Relaxed structures: BaRh2Zn

Films of BaRh2Zn with (11-20) faces were cut to different thicknesses. Each has the bulk's composition, and bare surfaces. Indices refer to the conventional cell of the ordered crystal (R-3m). The in-plane lattice was held at the bulk's, and all atoms relaxed.

BaRh2Zn (R-3m), relaxed in r2SCAN+SOC:
{"group": "R-3m", "cell": {"a": 4.45, "c": 16.462}, "sites": [["Ba", "3a", 0, 0, 0], ["Rh", "6c", 0, 0, 0.1764], ["Zn", "3b", 0, 0, 0.5]]}

The (11-20) surface of BaRh2Zn (R-3m), 4.4 Å film, relaxed in r2SCAN:
8
Lattice="7.5164 -0.0298 0 -2.2255 5.6342 0 0 0 15.2116" pbc="T T F"
Zn -1.113 2.817 6.324
Ba 2.645 2.802 6.532
Rh 4.81 0.656 6.687
Rh 0.481 4.948 6.687
Rh 5.352 2.116 8.525
Rh -0.061 3.488 8.525
Ba 0 0 8.68
Zn 3.758 -0.015 8.888

The (11-20) surface of BaRh2Zn (R-3m), 4.4 Å film, relaxed in PBEsol:
8
Lattice="7.44 0 0 -2.1807 5.5708 0 0 0 15.2116" pbc="T T F"
Zn -1.09 2.785 6.328
Ba 2.63 2.785 6.538
Rh 4.753 0.683 6.674
Rh 0.507 4.888 6.674
Rh 5.317 2.102 8.537
Rh -0.058 3.468 8.537
Ba 0 0 8.674
Zn 3.72 0 8.884

The (11-20) surface of BaRh2Zn (R-3m), 4.4 Å film, relaxed in r2SCAN+SOC:
8
Lattice="7.5173 -0.0307 0 -2.2263 5.635 0 0 0 15.2116" pbc="T T F"
Zn -1.113 2.818 6.327
Ba 2.646 2.802 6.531
Rh 4.81 0.658 6.684
Rh 0.481 4.947 6.684
Rh 5.353 2.114 8.528
Rh -0.062 3.49 8.528
Ba 0 0 8.68
Zn 3.759 -0.015 8.885

The (11-20) surface of BaRh2Zn (R-3m), 6.6 Å film, relaxed in r2SCAN:
12
Lattice="7.5164 -0.0298 0 -2.2255 5.6342 0 0 0 17.4232" pbc="T T F"
Ba 2.645 2.802 6.314
Zn -1.113 2.817 6.444
Rh 4.729 0.853 6.616
Rh 0.562 4.751 6.616
Ba 0 0 8.712
Zn 3.758 -0.015 8.712
Rh 5.353 2.118 8.712
Rh -0.062 3.486 8.712
Rh 4.729 0.853 10.807
Rh 0.562 4.751 10.807
Zn -1.113 2.817 10.98
Ba 2.645 2.802 11.109

The (11-20) surface of BaRh2Zn (R-3m), 6.6 Å film, relaxed in PBEsol:
12
Lattice="7.44 0 0 -2.1807 5.5708 0 0 0 17.4232" pbc="T T F"
Ba 2.63 2.785 6.326
Zn -1.09 2.785 6.446
Rh 4.668 0.875 6.62
Rh 0.591 4.695 6.62
Ba 0 0 8.712
Zn 3.72 0 8.712
Rh 5.309 2.126 8.712
Rh -0.05 3.445 8.712
Rh 4.668 0.875 10.804
Rh 0.591 4.695 10.804
Zn -1.09 2.785 10.977
Ba 2.63 2.785 11.097

The (11-20) surface of BaRh2Zn (R-3m), 6.6 Å film, relaxed in r2SCAN+SOC:
12
Lattice="7.5173 -0.0307 0 -2.2263 5.635 0 0 0 17.4232" pbc="T T F"
Ba 2.646 2.802 6.316
Zn -1.113 2.818 6.444
Rh 4.732 0.851 6.616
Rh 0.559 4.754 6.616
Ba 0 0 8.712
Zn 3.759 -0.015 8.712
Rh 5.354 2.117 8.712
Rh -0.063 3.487 8.712
Rh 4.732 0.851 10.807
Rh 0.559 4.754 10.807
Zn -1.113 2.818 10.979
Ba 2.646 2.802 11.107

The (11-20) surface of BaRh2Zn (R-3m), 8.8 Å film, relaxed in r2SCAN:
16
Lattice="7.5164 -0.0298 0 -2.2255 5.6342 0 0 0 19.6348" pbc="T T F"
Ba 2.645 2.802 6.318
Zn -1.113 2.817 6.463
Rh 4.741 0.832 6.593
Rh 0.549 4.772 6.593
Ba 0 0 8.593
Zn 3.758 -0.015 8.713
Rh 5.391 2.033 8.723
Rh -0.1 3.571 8.723
Rh 4.771 0.739 10.911
Zn -1.113 2.817 10.922
Rh 0.52 4.865 10.911
Ba 2.645 2.802 11.042
Rh 5.42 1.94 13.042
Rh -0.129 3.664 13.042
Zn 3.758 -0.015 13.172
Ba 0 0 13.317

The (11-20) surface of BaRh2Zn (R-3m), 8.8 Å film, relaxed in PBEsol:
16
Lattice="7.44 0 0 -2.1807 5.5708 0 0 0 19.6348" pbc="T T F"
Ba 2.63 2.785 6.374
Zn -1.09 2.785 6.475
Rh 4.694 0.84 6.604
Rh 0.565 4.731 6.604
Ba 0 0 8.601
Zn 3.72 0 8.723
Rh 5.341 2.034 8.726
Rh -0.082 3.537 8.726
Rh 4.729 0.751 10.909
Zn -1.09 2.785 10.912
Rh 0.531 4.819 10.909
Ba 2.63 2.785 11.033
Rh 5.376 1.946 13.031
Rh -0.116 3.625 13.031
Zn 3.72 0 13.16
Ba 0 0 13.261

The (11-20) surface of BaRh2Zn (R-3m), 8.8 Å film, relaxed in r2SCAN+SOC:
16
Lattice="7.5173 -0.0307 0 -2.2263 5.635 0 0 0 19.6348" pbc="T T F"
Ba 2.646 2.802 6.32
Zn -1.113 2.818 6.463
Rh 4.743 0.831 6.592
Rh 0.548 4.774 6.592
Ba 0 0 8.593
Zn 3.759 -0.015 8.713
Rh 5.391 2.033 8.723
Rh -0.1 3.572 8.723
Rh 4.772 0.739 10.912
Zn -1.113 2.818 10.922
Rh 0.519 4.865 10.912
Ba 2.646 2.802 11.042
Rh 5.42 1.941 13.043
Rh -0.129 3.663 13.043
Zn 3.759 -0.015 13.172
Ba 0 0 13.315
